Relaxed structures: SiC

A uniaxial stress strained SiC along [0001]. Positive strain is tensile. The atoms and the rest of the lattice relaxed, so that the only stress is the imposed one.

SiC (P3m1), +4.5% uniaxial strain along [0001], relaxed in r2SCAN:
{"group": "P3m1", "cell": {"a": 3.07, "c": 94.718}, "sites": [["C", "1a", 0, 0, 0.0208], ["C", "1a", 0, 0, 0.1042], ["C", "1a", 0, 0, 0.1875], ["C", "1a", 0, 0, 0.2708], ["C", "1a", 0, 0, 0.3542], ["C", "1a", 0, 0, 0.4375], ["C", "1a", 0, 0, 0.5207], ["C", "1a", 0, 0, 0.5763], ["C", "1a", 0, 0, 0.6874], ["C", "1a", 0, 0, 0.743], ["C", "1a", 0, 0, 0.8541], ["C", "1a", 0, 0, 0.9096], ["C", "1b", "1/3", "2/3", 0.0486], ["C", "1b", "1/3", "2/3", 0.1596], ["C", "1b", "1/3", "2/3", 0.2152], ["C", "1b", "1/3", "2/3", 0.3263], ["C", "1b", "1/3", "2/3", 0.3819], ["C", "1b", "1/3", "2/3", 0.493], ["C", "1b", "1/3", "2/3", 0.6041], ["C", "1b", "1/3", "2/3", 0.6596], ["C", "1b", "1/3", "2/3", 0.7707], ["C", "1b", "1/3", "2/3", 0.8263], ["C", "1b", "1/3", "2/3", 0.9374], ["C", "1b", "1/3", "2/3", 0.993], ["C", "1c", "2/3", "1/3", 0.0763], ["C", "1c", "2/3", "1/3", 0.1319], ["C", "1c", "2/3", "1/3", 0.243], ["C", "1c", "2/3", "1/3", 0.2986], ["C", "1c", "2/3", "1/3", 0.4096], ["C", "1c", "2/3", "1/3", 0.4652], ["C", "1c", "2/3", "1/3", 0.5486], ["C", "1c", "2/3", "1/3", 0.6319], ["C", "1c", "2/3", "1/3", 0.7152], ["C", "1c", "2/3", "1/3", 0.7986], ["C", "1c", "2/3", "1/3", 0.8819], ["C", "1c", "2/3", "1/3", 0.9652], ["Si", "1a", 0, 0, 0.0001], ["Si", "1a", 0, 0, 0.0834], ["Si", "1a", 0, 0, 0.1667], ["Si", "1a", 0, 0, 0.2501], ["Si", "1a", 0, 0, 0.3334], ["Si", "1a", 0, 0, 0.4167], ["Si", "1a", 0, 0, 0.5], ["Si", "1a", 0, 0, 0.5556], ["Si", "1a", 0, 0, 0.6667], ["Si", "1a", 0, 0, 0.7223], ["Si", "1a", 0, 0, 0.8334], ["Si", "1a", 0, 0, 0.889], ["Si", "1b", "1/3", "2/3", 0.0279], ["Si", "1b", "1/3", "2/3", 0.139], ["Si", "1b", "1/3", "2/3", 0.1945], ["Si", "1b", "1/3", "2/3", 0.3056], ["Si", "1b", "1/3", "2/3", 0.3612], ["Si", "1b", "1/3", "2/3", 0.4723], ["Si", "1b", "1/3", "2/3", 0.5834], ["Si", "1b", "1/3", "2/3", 0.639], ["Si", "1b", "1/3", "2/3", 0.75], ["Si", "1b", "1/3", "2/3", 0.8056], ["Si", "1b", "1/3", "2/3", 0.9167], ["Si", "1b", "1/3", "2/3", 0.9723], ["Si", "1c", "2/3", "1/3", 0.0556], ["Si", "1c", "2/3", "1/3", 0.1112], ["Si", "1c", "2/3", "1/3", 0.2223], ["Si", "1c", "2/3", "1/3", 0.2779], ["Si", "1c", "2/3", "1/3", 0.389], ["Si", "1c", "2/3", "1/3", 0.4445], ["Si", "1c", "2/3", "1/3", 0.5278], ["Si", "1c", "2/3", "1/3", 0.6112], ["Si", "1c", "2/3", "1/3", 0.6945], ["Si", "1c", "2/3", "1/3", 0.7778], ["Si", "1c", "2/3", "1/3", 0.8612], ["Si", "1c", "2/3", "1/3", 0.9445]]}

SiC (P3m1), +4.5% uniaxial strain along [0001], relaxed in r2SCAN+D4:
{"group": "P3m1", "cell": {"a": 3.063, "c": 94.506}, "sites": [["C", "1a", 0, 0, 0.0208], ["C", "1a", 0, 0, 0.1041], ["C", "1a", 0, 0, 0.1875], ["C", "1a", 0, 0, 0.2708], ["C", "1a", 0, 0, 0.3541], ["C", "1a", 0, 0, 0.4375], ["C", "1a", 0, 0, 0.5207], ["C", "1a", 0, 0, 0.5763], ["C", "1a", 0, 0, 0.6874], ["C", "1a", 0, 0, 0.743], ["C", "1a", 0, 0, 0.8541], ["C", "1a", 0, 0, 0.9096], ["C", "1b", "1/3", "2/3", 0.0486], ["C", "1b", "1/3", "2/3", 0.1596], ["C", "1b", "1/3", "2/3", 0.2152], ["C", "1b", "1/3", "2/3", 0.3263], ["C", "1b", "1/3", "2/3", 0.3819], ["C", "1b", "1/3", "2/3", 0.493], ["C", "1b", "1/3", "2/3", 0.6041], ["C", "1b", "1/3", "2/3", 0.6596], ["C", "1b", "1/3", "2/3", 0.7707], ["C", "1b", "1/3", "2/3", 0.8263], ["C", "1b", "1/3", "2/3", 0.9374], ["C", "1b", "1/3", "2/3", 0.993], ["C", "1c", "2/3", "1/3", 0.0763], ["C", "1c", "2/3", "1/3", 0.1319], ["C", "1c", "2/3", "1/3", 0.243], ["C", "1c", "2/3", "1/3", 0.2986], ["C", "1c", "2/3", "1/3", 0.4096], ["C", "1c", "2/3", "1/3", 0.4652], ["C", "1c", "2/3", "1/3", 0.5486], ["C", "1c", "2/3", "1/3", 0.6319], ["C", "1c", "2/3", "1/3", 0.7152], ["C", "1c", "2/3", "1/3", 0.7986], ["C", "1c", "2/3", "1/3", 0.8819], ["C", "1c", "2/3", "1/3", 0.9652], ["Si", "1a", 0, 0, 0.0001], ["Si", "1a", 0, 0, 0.0834], ["Si", "1a", 0, 0, 0.1667], ["Si", "1a", 0, 0, 0.2501], ["Si", "1a", 0, 0, 0.3334], ["Si", "1a", 0, 0, 0.4167], ["Si", "1a", 0, 0, 0.5], ["Si", "1a", 0, 0, 0.5556], ["Si", "1a", 0, 0, 0.6667], ["Si", "1a", 0, 0, 0.7223], ["Si", "1a", 0, 0, 0.8334], ["Si", "1a", 0, 0, 0.889], ["Si", "1b", "1/3", "2/3", 0.0279], ["Si", "1b", "1/3", "2/3", 0.139], ["Si", "1b", "1/3", "2/3", 0.1945], ["Si", "1b", "1/3", "2/3", 0.3056], ["Si", "1b", "1/3", "2/3", 0.3612], ["Si", "1b", "1/3", "2/3", 0.4723], ["Si", "1b", "1/3", "2/3", 0.5834], ["Si", "1b", "1/3", "2/3", 0.639], ["Si", "1b", "1/3", "2/3", 0.75], ["Si", "1b", "1/3", "2/3", 0.8056], ["Si", "1b", "1/3", "2/3", 0.9167], ["Si", "1b", "1/3", "2/3", 0.9723], ["Si", "1c", "2/3", "1/3", 0.0556], ["Si", "1c", "2/3", "1/3", 0.1112], ["Si", "1c", "2/3", "1/3", 0.2223], ["Si", "1c", "2/3", "1/3", 0.2779], ["Si", "1c", "2/3", "1/3", 0.389], ["Si", "1c", "2/3", "1/3", 0.4445], ["Si", "1c", "2/3", "1/3", 0.5278], ["Si", "1c", "2/3", "1/3", 0.6112], ["Si", "1c", "2/3", "1/3", 0.6945], ["Si", "1c", "2/3", "1/3", 0.7778], ["Si", "1c", "2/3", "1/3", 0.8612], ["Si", "1c", "2/3", "1/3", 0.9445]]}

SiC (P3m1), +4.5% uniaxial strain along [0001], other dimensions held, relaxed in HSE06:
{"group": "P3m1", "cell": {"a": 3.074, "c": 94.538}, "sites": [["C", "1a", 0, 0, 0.0208], ["C", "1a", 0, 0, 0.1041], ["C", "1a", 0, 0, 0.1875], ["C", "1a", 0, 0, 0.2708], ["C", "1a", 0, 0, 0.3541], ["C", "1a", 0, 0, 0.4375], ["C", "1a", 0, 0, 0.5207], ["C", "1a", 0, 0, 0.5763], ["C", "1a", 0, 0, 0.6874], ["C", "1a", 0, 0, 0.743], ["C", "1a", 0, 0, 0.8541], ["C", "1a", 0, 0, 0.9096], ["C", "1b", "1/3", "2/3", 0.0486], ["C", "1b", "1/3", "2/3", 0.1596], ["C", "1b", "1/3", "2/3", 0.2152], ["C", "1b", "1/3", "2/3", 0.3263], ["C", "1b", "1/3", "2/3", 0.3819], ["C", "1b", "1/3", "2/3", 0.493], ["C", "1b", "1/3", "2/3", 0.6041], ["C", "1b", "1/3", "2/3", 0.6596], ["C", "1b", "1/3", "2/3", 0.7707], ["C", "1b", "1/3", "2/3", 0.8263], ["C", "1b", "1/3", "2/3", 0.9374], ["C", "1b", "1/3", "2/3", 0.993], ["C", "1c", "2/3", "1/3", 0.0763], ["C", "1c", "2/3", "1/3", 0.1319], ["C", "1c", "2/3", "1/3", 0.243], ["C", "1c", "2/3", "1/3", 0.2986], ["C", "1c", "2/3", "1/3", 0.4096], ["C", "1c", "2/3", "1/3", 0.4652], ["C", "1c", "2/3", "1/3", 0.5486], ["C", "1c", "2/3", "1/3", 0.6319], ["C", "1c", "2/3", "1/3", 0.7152], ["C", "1c", "2/3", "1/3", 0.7986], ["C", "1c", "2/3", "1/3", 0.8819], ["C", "1c", "2/3", "1/3", 0.9652], ["Si", "1a", 0, 0, 0.0001], ["Si", "1a", 0, 0, 0.0834], ["Si", "1a", 0, 0, 0.1667], ["Si", "1a", 0, 0, 0.2501], ["Si", "1a", 0, 0, 0.3334], ["Si", "1a", 0, 0, 0.4167], ["Si", "1a", 0, 0, 0.5], ["Si", "1a", 0, 0, 0.5556], ["Si", "1a", 0, 0, 0.6667], ["Si", "1a", 0, 0, 0.7223], ["Si", "1a", 0, 0, 0.8334], ["Si", "1a", 0, 0, 0.889], ["Si", "1b", "1/3", "2/3", 0.0279], ["Si", "1b", "1/3", "2/3", 0.139], ["Si", "1b", "1/3", "2/3", 0.1945], ["Si", "1b", "1/3", "2/3", 0.3056], ["Si", "1b", "1/3", "2/3", 0.3612], ["Si", "1b", "1/3", "2/3", 0.4723], ["Si", "1b", "1/3", "2/3", 0.5834], ["Si", "1b", "1/3", "2/3", 0.639], ["Si", "1b", "1/3", "2/3", 0.75], ["Si", "1b", "1/3", "2/3", 0.8056], ["Si", "1b", "1/3", "2/3", 0.9167], ["Si", "1b", "1/3", "2/3", 0.9723], ["Si", "1c", "2/3", "1/3", 0.0556], ["Si", "1c", "2/3", "1/3", 0.1112], ["Si", "1c", "2/3", "1/3", 0.2223], ["Si", "1c", "2/3", "1/3", 0.2779], ["Si", "1c", "2/3", "1/3", 0.389], ["Si", "1c", "2/3", "1/3", 0.4445], ["Si", "1c", "2/3", "1/3", 0.5278], ["Si", "1c", "2/3", "1/3", 0.6112], ["Si", "1c", "2/3", "1/3", 0.6945], ["Si", "1c", "2/3", "1/3", 0.7778], ["Si", "1c", "2/3", "1/3", 0.8612], ["Si", "1c", "2/3", "1/3", 0.9445]]}

SiC (P3m1), +4.5% uniaxial strain along [0001], other dimensions held, relaxed in r2SCAN:
{"group": "P3m1", "cell": {"a": 3.079, "c": 94.718}, "sites": [["C", "1a", 0, 0, 0.0208], ["C", "1a", 0, 0, 0.1042], ["C", "1a", 0, 0, 0.1875], ["C", "1a", 0, 0, 0.2708], ["C", "1a", 0, 0, 0.3542], ["C", "1a", 0, 0, 0.4375], ["C", "1a", 0, 0, 0.5207], ["C", "1a", 0, 0, 0.5763], ["C", "1a", 0, 0, 0.6874], ["C", "1a", 0, 0, 0.743], ["C", "1a", 0, 0, 0.8541], ["C", "1a", 0, 0, 0.9097], ["C", "1b", "1/3", "2/3", 0.0486], ["C", "1b", "1/3", "2/3", 0.1596], ["C", "1b", "1/3", "2/3", 0.2152], ["C", "1b", "1/3", "2/3", 0.3263], ["C", "1b", "1/3", "2/3", 0.3819], ["C", "1b", "1/3", "2/3", 0.493], ["C", "1b", "1/3", "2/3", 0.6041], ["C", "1b", "1/3", "2/3", 0.6597], ["C", "1b", "1/3", "2/3", 0.7707], ["C", "1b", "1/3", "2/3", 0.8263], ["C", "1b", "1/3", "2/3", 0.9374], ["C", "1b", "1/3", "2/3", 0.993], ["C", "1c", "2/3", "1/3", 0.0763], ["C", "1c", "2/3", "1/3", 0.1319], ["C", "1c", "2/3", "1/3", 0.243], ["C", "1c", "2/3", "1/3", 0.2986], ["C", "1c", "2/3", "1/3", 0.4096], ["C", "1c", "2/3", "1/3", 0.4652], ["C", "1c", "2/3", "1/3", 0.5486], ["C", "1c", "2/3", "1/3", 0.6319], ["C", "1c", "2/3", "1/3", 0.7152], ["C", "1c", "2/3", "1/3", 0.7986], ["C", "1c", "2/3", "1/3", 0.8819], ["C", "1c", "2/3", "1/3", 0.9653], ["Si", "1a", 0, 0, 0.0001], ["Si", "1a", 0, 0, 0.0834], ["Si", "1a", 0, 0, 0.1667], ["Si", "1a", 0, 0, 0.2501], ["Si", "1a", 0, 0, 0.3334], ["Si", "1a", 0, 0, 0.4167], ["Si", "1a", 0, 0, 0.5], ["Si", "1a", 0, 0, 0.5556], ["Si", "1a", 0, 0, 0.6667], ["Si", "1a", 0, 0, 0.7223], ["Si", "1a", 0, 0, 0.8334], ["Si", "1a", 0, 0, 0.889], ["Si", "1b", "1/3", "2/3", 0.0279], ["Si", "1b", "1/3", "2/3", 0.1389], ["Si", "1b", "1/3", "2/3", 0.1945], ["Si", "1b", "1/3", "2/3", 0.3056], ["Si", "1b", "1/3", "2/3", 0.3612], ["Si", "1b", "1/3", "2/3", 0.4723], ["Si", "1b", "1/3", "2/3", 0.5834], ["Si", "1b", "1/3", "2/3", 0.639], ["Si", "1b", "1/3", "2/3", 0.75], ["Si", "1b", "1/3", "2/3", 0.8056], ["Si", "1b", "1/3", "2/3", 0.9167], ["Si", "1b", "1/3", "2/3", 0.9723], ["Si", "1c", "2/3", "1/3", 0.0556], ["Si", "1c", "2/3", "1/3", 0.1112], ["Si", "1c", "2/3", "1/3", 0.2223], ["Si", "1c", "2/3", "1/3", 0.2779], ["Si", "1c", "2/3", "1/3", 0.3889], ["Si", "1c", "2/3", "1/3", 0.4445], ["Si", "1c", "2/3", "1/3", 0.5278], ["Si", "1c", "2/3", "1/3", 0.6111], ["Si", "1c", "2/3", "1/3", 0.6945], ["Si", "1c", "2/3", "1/3", 0.7778], ["Si", "1c", "2/3", "1/3", 0.8611], ["Si", "1c", "2/3", "1/3", 0.9445]]}

SiC (P3m1), +4.5% uniaxial strain along [0001], other dimensions held, relaxed in r2SCAN+D4:
{"group": "P3m1", "cell": {"a": 3.072, "c": 94.506}, "sites": [["C", "1a", 0, 0, 0.0208], ["C", "1a", 0, 0, 0.1042], ["C", "1a", 0, 0, 0.1875], ["C", "1a", 0, 0, 0.2708], ["C", "1a", 0, 0, 0.3542], ["C", "1a", 0, 0, 0.4375], ["C", "1a", 0, 0, 0.5207], ["C", "1a", 0, 0, 0.5763], ["C", "1a", 0, 0, 0.6874], ["C", "1a", 0, 0, 0.743], ["C", "1a", 0, 0, 0.8541], ["C", "1a", 0, 0, 0.9096], ["C", "1b", "1/3", "2/3", 0.0486], ["C", "1b", "1/3", "2/3", 0.1596], ["C", "1b", "1/3", "2/3", 0.2152], ["C", "1b", "1/3", "2/3", 0.3263], ["C", "1b", "1/3", "2/3", 0.3819], ["C", "1b", "1/3", "2/3", 0.493], ["C", "1b", "1/3", "2/3", 0.6041], ["C", "1b", "1/3", "2/3", 0.6596], ["C", "1b", "1/3", "2/3", 0.7707], ["C", "1b", "1/3", "2/3", 0.8263], ["C", "1b", "1/3", "2/3", 0.9374], ["C", "1b", "1/3", "2/3", 0.993], ["C", "1c", "2/3", "1/3", 0.0763], ["C", "1c", "2/3", "1/3", 0.1319], ["C", "1c", "2/3", "1/3", 0.243], ["C", "1c", "2/3", "1/3", 0.2986], ["C", "1c", "2/3", "1/3", 0.4096], ["C", "1c", "2/3", "1/3", 0.4652], ["C", "1c", "2/3", "1/3", 0.5486], ["C", "1c", "2/3", "1/3", 0.6319], ["C", "1c", "2/3", "1/3", 0.7152], ["C", "1c", "2/3", "1/3", 0.7986], ["C", "1c", "2/3", "1/3", 0.8819], ["C", "1c", "2/3", "1/3", 0.9652], ["Si", "1a", 0, 0, 0.0001], ["Si", "1a", 0, 0, 0.0834], ["Si", "1a", 0, 0, 0.1667], ["Si", "1a", 0, 0, 0.2501], ["Si", "1a", 0, 0, 0.3334], ["Si", "1a", 0, 0, 0.4167], ["Si", "1a", 0, 0, 0.5], ["Si", "1a", 0, 0, 0.5556], ["Si", "1a", 0, 0, 0.6667], ["Si", "1a", 0, 0, 0.7223], ["Si", "1a", 0, 0, 0.8334], ["Si", "1a", 0, 0, 0.889], ["Si", "1b", "1/3", "2/3", 0.0279], ["Si", "1b", "1/3", "2/3", 0.1389], ["Si", "1b", "1/3", "2/3", 0.1945], ["Si", "1b", "1/3", "2/3", 0.3056], ["Si", "1b", "1/3", "2/3", 0.3612], ["Si", "1b", "1/3", "2/3", 0.4723], ["Si", "1b", "1/3", "2/3", 0.5834], ["Si", "1b", "1/3", "2/3", 0.639], ["Si", "1b", "1/3", "2/3", 0.75], ["Si", "1b", "1/3", "2/3", 0.8056], ["Si", "1b", "1/3", "2/3", 0.9167], ["Si", "1b", "1/3", "2/3", 0.9723], ["Si", "1c", "2/3", "1/3", 0.0556], ["Si", "1c", "2/3", "1/3", 0.1112], ["Si", "1c", "2/3", "1/3", 0.2223], ["Si", "1c", "2/3", "1/3", 0.2779], ["Si", "1c", "2/3", "1/3", 0.3889], ["Si", "1c", "2/3", "1/3", 0.4445], ["Si", "1c", "2/3", "1/3", 0.5278], ["Si", "1c", "2/3", "1/3", 0.6111], ["Si", "1c", "2/3", "1/3", 0.6945], ["Si", "1c", "2/3", "1/3", 0.7778], ["Si", "1c", "2/3", "1/3", 0.8611], ["Si", "1c", "2/3", "1/3", 0.9445]]}
